Relaxed structures: Ca5Ir3O12

In Ca5Ir3O12, a fraction x of the O atoms was replaced by S. Every composition used one cell of 20 atoms with 12 of these sites, and the atoms and the lattice relaxed.

Ca5Ir3O12 (P-62m), relaxed in HSE06:
{"group": "P-62m", "cell": {"a": 9.399, "c": 3.171}, "sites": [["Ca", "2c", "1/3", "2/3", 0], ["Ca", "3f", 0, 0.286, 0], ["Ir", "3g", 0, 0.6659, 0.5], ["O", "3f", 0, 0.5419, 0], ["O", "3f", 0, 0.796, 0], ["O", "6k", 0.2038, 0.4449, 0.5]]}

Ca5Ir3S4O8 (Amm2), spin-polarized, relaxed in r2SCAN (doubtful):
{"group": "Amm2", "cell": {"a": 3.297, "b": 18.308, "c": 10.031}, "sites": [["Ca", "2a", 0, 0, 0.6738], ["Ca", "4d", 0, 0.1648, 0.539], ["Ca", "4d", 0, 0.1776, 0.1334], ["Ir", "2b", 0.5, 0, 0.3248], ["Ir", "4e", 0.5, 0.1582, 0.8369], ["O", "2a", 0, 0, 0.2108], ["O", "2a", 0, 0, 0.4489], ["O", "4d", 0, 0.2156, 0.7528], ["O", "4e", 0.5, 0.0983, 0.6623], ["O", "4e", 0.5, 0.2268, 0.0001], ["S", "4d", 0, 0.0885, 0.9183], ["S", "4e", 0.5, 0.1258, 0.3281]]}

Ca5Ir3S6O6 (P-62m), spin-polarized, relaxed in r2SCAN:
{"group": "P-62m", "cell": {"a": 10.947, "c": 3.333}, "sites": [["Ca", "2c", "1/3", "2/3", 0], ["Ca", "3f", 0, 0.2261, 0], ["Ir", "3g", 0, 0.6849, 0.5], ["O", "3f", 0, 0.5809, 0], ["O", "3f", 0, 0.8049, 0], ["S", "6k", 0.188, 0.4354, 0.5]]}

Ca5Ir3S6O6 (P-62m), spin-polarized, relaxed in HSE06 (doubtful):
{"group": "P-62m", "cell": {"a": 11.033, "c": 3.291}, "sites": [["Ca", "2c", "1/3", "2/3", 0], ["Ca", "3f", 0, 0.2235, 0], ["Ir", "3g", 0, 0.687, 0.5], ["O", "3f", 0, 0.5842, 0], ["O", "3f", 0, 0.8058, 0], ["S", "6k", 0.1881, 0.4337, 0.5]]}

Ca5Ir3S9O3 (P-62m), spin-polarized, relaxed in r2SCAN (doubtful):
{"group": "P-62m", "cell": {"a": 11.486, "c": 3.507}, "sites": [["Ca", "2c", "1/3", "2/3", 0], ["Ca", "3f", 0, 0.3735, 0], ["Ir", "3g", 0, 0.6795, 0.5], ["O", "3f", 0, 0.5656, 0], ["S", "3f", 0, 0.8021, 0], ["S", "6k", 0.2119, 0.4516, 0.5]]}

Ca5Ir3S9O3 (P-62m), spin-polarized, relaxed in HSE06 (doubtful):
{"group": "P-62m", "cell": {"a": 11.573, "c": 3.489}, "sites": [["Ca", "2c", "1/3", "2/3", 0], ["Ca", "3f", 0, 0.3754, 0], ["Ir", "3g", 0, 0.6744, 0.5], ["O", "3f", 0, 0.5648, 0], ["S", "3f", 0, 0.7949, 0], ["S", "6k", 0.212, 0.4507, 0.5]]}

Ca5Ir3S12 (P-62m), relaxed in HSE06:
{"group": "P-62m", "cell": {"a": 11.139, "c": 3.732}, "sites": [["Ca", "2c", "1/3", "2/3", 0], ["Ca", "3f", 0, 0.3015, 0], ["Ir", "3g", 0, 0.7025, 0.5], ["S", "3f", 0, 0.5659, 0], ["S", "3f", 0, 0.8298, 0], ["S", "6k", 0.2008, 0.4467, 0.5]]}
